Orthorhombic Hf2ZrGeS8 from first principles

Hf2ZrGeS8 was modelled from Hf2TiGeO8 (Cmmm; itself made from TiO2 by substitution) by replacing Ti by Zr, then replacing O by S.

Structure relaxed by r2SCAN in the program VASP. Also run on that structure: rMGGAC (VASP). Relaxed separately: PBEsol (VASP) and the machine-learned potential SevenNet-l3i5.

Computing times, on virtual CPUs of a shared Intel Xeon server
Method | k-points | One run
r2SCAN (VASP) | 6×6×4 | not given
r2SCAN (GPAW) | 6×6×4 | 7.4 min on 8 CPUs
PBEsol (VASP) | 6×6×4 | not given
rMGGAC (VASP) | 6×6×4 | not given
rSCAN (VASP) | 6×6×4 | not given
SevenNet-l3i5 | n/a | under 1 s on 1 CPU
One run is the wall time to compute the 12-atom cell from scratch, at fixed geometry with those k-points, plus any analysis of its bands, orbitals and charges, which differs between methods.

A machine-learned potential finds that this structure, once disturbed, distorts and gains at least 10 meV per atom. The formation energy's elemental references include the S8 molecule. rMGGAC is the meta-GGA MGGAC with a revised correlation, which also depends on the kinetic energy density. The density of states is a broadened average over interpolated bands, and can be 20% or more from the value at the Fermi level itself.

The crystal is orthorhombic (Cmmm). Its primitive cell in fractional coordinates:
a, b, c = 5.955, 5.955, 7.441 Å; α, β, γ = 90°, 90°, 90.97°
S 0.3055 0.6945 0
S 0.8071 0.8071 0.7388
S 0.1929 0.1929 0.7388
S 0.6945 0.3055 0
S 0.2994 0.7006 0.5
S 0.8071 0.8071 0.2612
S 0.1929 0.1929 0.2612
S 0.7006 0.2994 0.5
Zr 0 0 0
Ge 0 0 0.5
Hf 0.5 0.5 0.7438
Hf 0.5 0.5 0.2562

At 0 K, SevenNet-l3i5 finds it unstable against strain.

Property | Method and value
Formation energy (eV/atom) | r2SCAN gives −1.264, PBEsol gives −1.099, SevenNet-l3i5 gives −1.083
Volume per atom (Å³) | r2SCAN gives 21.99, PBEsol gives 21.56, SevenNet-l3i5 gives 22.42
Density of states within 0.4 eV of E_F (states/eV per atom) | r2SCAN gives 0.19, PBEsol gives 0.27, rMGGAC gives 0.13

It has no band gap in r2SCAN, and the states at the Fermi level are mainly S p.